Relaxed structures: SiO2

The crystal structure of SiO2 was changed from P3121 to rutile, P3221 or fluorite. The composition was held, and the atoms and the lattice relaxed within each structure's symmetry.

SiO2 (P3121), relaxed in rev-vdW-DF2 (CP2K):
{"group": "P3_121", "cell": {"a": 4.874, "c": 5.404}, "sites": [["O", "6c", 0.1259, 0.7183, 0.4404], ["Si", "3a", 0, 0.4616, "2/3"]]}

SiO2 (P3221), relaxed in rev-vdW-DF2 (CP2K):
{"group": "P3_221", "cell": {"a": 4.875, "c": 5.405}, "sites": [["O", "6c", 0.1261, 0.7185, 0.5594], ["Si", "3a", 0, 0.4616, "1/3"]]}

SiO2 (Fm-3m), unstable to distortion according to a learned potential, relaxed in rev-vdW-DF2 (CP2K):
{"group": "Fm-3m", "cell": {"a": 4.583}, "sites": [["O", "8c", 0.25, 0.25, 0.25], ["Si", "4a", 0, 0, 0]]}
